Ba3Ta2VO9 (P-3m1)

The starting structure is that of Ba3CoNb2O9 (C2/m), with Co replaced by V, and Nb replaced by Ta.

VASP relaxed the atoms and the lattice in PBE+U, with PBE PAW potentials (O, V_pv, Ba_sv_GW, Ta_pv), a 520 eV cutoff, Gaussian smearing of 0.05 eV, U = 3.25 eV on V d and 5×5×3 k-points along the computed cell's own vectors. r2SCAN was run once at that geometry, with no U, from the same starting spins. The spins are collinear and spin–orbit coupling is left out, so no moment has an orbital part. An atom's moment is the part within a sphere round it, so the atoms' moments needn't add up to the cell's. In a test, such moments on V to Ni lay typically 0.2 to 0.4 μB from measured ordered moments.

Computing times, on virtual CPUs of a shared server
Method | k-points | Work | Runs | Total CPU time
PBE+U (VASP) | 5×5×3 | 1 cell of 15 atoms, relaxed | 2 | 12 min
r2SCAN (VASP) | 5×5×3 | 1 cell of 15 atoms, fixed geometry | 1 | 19 min
A total includes any relaxation, mostly from another method's geometry, and further runs for band edges, spin states, other properties or references, whose cells and meshes can differ.

The PBE+U formation energy is against the pure elements, each relaxed by the same method but with no U on V. It includes the fitted corrections of Wang et al. (2021) that the Materials Project uses: −0.687 eV for each O and −1.700 eV for each V. In a test on known compounds, such values lay typically 0.05 eV per atom from measured enthalpies, and over 0.18 in one case of ten. It doesn't show whether the crystal is stable against other compounds.

The crystal is trigonal (P-3m1). Its 15-atom cell in extended XYZ format, in Å:
15
Lattice="5.0554 -2.9188 0.0053 5.0554 2.9188 0.0053 -0.0075 0 7.1848" pbc="T T T"
O 2.528 1.459 0.003
O 5.055 0 0.005
O 2.528 -1.459 0.003
O 4.179 -1.409 4.869
O 1.738 0 4.866
O 4.179 1.409 4.869
O 5.925 1.409 2.327
O 8.365 0 2.329
O 5.925 -1.409 2.327
V -0.004 0 3.592
Ba 0 0 0
Ba 3.368 0 2.428
Ba 6.736 0 4.768
Ta 3.364 0 5.936
Ta 6.739 0 1.259

Spin moments in μB, in the same order of atoms:
PBE+U: 0.00 0.00 0.00 0.00 0.00 0.00 0.00 0.00 0.00 2.56 0.00 0.00 0.00 0.06 0.06
r2SCAN: 0.00 0.00 0.00 0.00 0.00 0.00 0.00 0.00 0.00 2.46 0.00 0.00 0.00 0.09 0.09

Net spin moment of the 15-atom cell: PBE+U gives 3.00 μB, r2SCAN gives 2.99 μB
Formation energy: PBE+U gives −3.340 eV/atom
Volume: PBE+U gives 14.14 Å³ per atom

In PBE+U the state given has parallel spins, and a gap at the computed k-points. Its spins started with sizes of 3 μB on V. The crystal was relaxed from a start with parallel spins. No other order was tried, so the true one is left open. The relaxation kept the symmetry of the atoms and their starting spins. Any distortions of under 0.02 Å were then averaged out. The crystal started in the space group C2/m and ended in P-3m1.